Relaxed structures: CdO

Films of CdO with (001) faces were cut to different thicknesses. Each has the bulk's composition, and bare surfaces. The in-plane lattice was held at the bulk's, and all atoms relaxed.

The (001) surface of CdO (Fm-3m), 4.8 Å film, relaxed in PBE (Quantum ESPRESSO):
4
Lattice="3.3794 0 0 0 3.3794 0 0 0 15.3913" pbc="T T F"
O 0 0 6.499
Cd 1.69 1.69 6.524
Cd 0 0 8.867
O 1.69 1.69 8.893

The (001) surface of CdO (Fm-3m), 9.6 Å film, relaxed in PBE (Quantum ESPRESSO):
8
Lattice="3.3794 0 0 0 3.3794 0 0 0 20.1738" pbc="T T F"
O 0 0 6.504
Cd 1.69 1.69 6.522
Cd 0 0 8.888
O 1.69 1.69 8.895
O 0 0 11.278
Cd 1.69 1.69 11.286
Cd 0 0 13.652
O 1.69 1.69 13.669

The (001) surface of CdO (Fm-3m), 12.0 Å film, relaxed in PBE (Quantum ESPRESSO):
10
Lattice="3.3794 0 0 0 3.3794 0 0 0 22.5651" pbc="T T F"
O 0 0 6.505
Cd 1.69 1.69 6.521
Cd 0 0 8.889
O 1.69 1.69 8.894
O 0 0 11.283
Cd 1.69 1.69 11.283
Cd 0 0 13.676
O 1.69 1.69 13.671
Cd 1.69 1.69 16.044
O 0 0 16.06
